Relaxed structures: Sr2Rh3Sn

One point defect at a time was put into Sr2Rh3Sn: Rh vacancy; Sn-on-Rh antisite. The perfect cell has 24 atoms. Its lattice was held, and the atoms relaxed.

Sr2Rh3Sn (R-3m), relaxed in PBEsol:
{"group": "R-3m", "cell": {"a": 5.721, "c": 12.702}, "sites": [["Rh", "9d", 0, 0.5, 0.5], ["Sn", "3a", 0, 0, 0], ["Sr", "6c", 0, 0, 0.3741]]}

A neutral Rh vacancy in Sr2Rh3Sn (R-3m), 24-atom cell, relaxed in r2SCAN:
{"group": "C2/m", "cell": {"a": 10.809, "b": 11.593, "c": 7.925, "beta": 95.88}, "sites": [["Rh", "2b", 0, 0.5, 0], ["Rh", "4f", 0.25, 0.25, 0.5], ["Rh", "8j", 0.1286, 0.376, 0.7515], ["Rh", "8j", 0.1356, 0.1239, 0.7376], ["Sn", "4h", 0, 0.2515, 0.5], ["Sn", "4i", 0.2494, 0, 0.9923], ["Sr", "4i", 0.1169, 0, 0.3648], ["Sr", "4i", 0.1212, 0.5, 0.3789], ["Sr", "8j", 0.1269, 0.2525, 0.1258]]}

A neutral Rh vacancy in Sr2Rh3Sn (R-3m), 24-atom cell, relaxed in PBEsol:
{"group": "C2/m", "cell": {"a": 10.74, "b": 11.442, "c": 7.846, "beta": 95.3}, "sites": [["Rh", "2b", 0, 0.5, 0], ["Rh", "4f", 0.25, 0.25, 0.5], ["Rh", "8j", 0.1283, 0.376, 0.7518], ["Rh", "8j", 0.1355, 0.1242, 0.738], ["Sn", "4h", 0, 0.2516, 0.5], ["Sn", "4i", 0.2488, 0, 0.9926], ["Sr", "4i", 0.1182, 0, 0.3666], ["Sr", "4i", 0.1219, 0.5, 0.3794], ["Sr", "8j", 0.1259, 0.2522, 0.1248]]}

A neutral Sn-on-Rh antisite in Sr2Rh3Sn (R-3m), 24-atom cell, relaxed in r2SCAN:
{"group": "C2/m", "cell": {"a": 10.809, "b": 11.593, "c": 7.925, "beta": 95.88}, "sites": [["Rh", "2b", 0, 0.5, 0], ["Rh", "4f", 0.25, 0.25, 0.5], ["Rh", "8j", 0.1199, 0.1256, 0.7558], ["Rh", "8j", 0.1241, 0.3738, 0.7463], ["Sn", "2a", 0, 0, 0], ["Sn", "4h", 0, 0.2483, 0.5], ["Sn", "4i", 0.2382, 0.5, 0.9973], ["Sr", "4i", 0.1164, 0.5, 0.3703], ["Sr", "4i", 0.134, 0, 0.3946], ["Sr", "8j", 0.1297, 0.2532, 0.1304]]}

A neutral Sn-on-Rh antisite in Sr2Rh3Sn (R-3m), 24-atom cell, relaxed in PBEsol:
{"group": "C2/m", "cell": {"a": 10.74, "b": 11.442, "c": 7.846, "beta": 95.3}, "sites": [["Rh", "2b", 0, 0.5, 0], ["Rh", "4f", 0.25, 0.25, 0.5], ["Rh", "8j", 0.1214, 0.126, 0.7549], ["Rh", "8j", 0.1239, 0.3743, 0.7466], ["Sn", "2a", 0, 0, 0], ["Sn", "4h", 0, 0.2486, 0.5], ["Sn", "4i", 0.2387, 0.5, 0.9985], ["Sr", "4i", 0.1182, 0.5, 0.3723], ["Sr", "4i", 0.1338, 0, 0.3934], ["Sr", "8j", 0.1286, 0.2533, 0.1292]]}
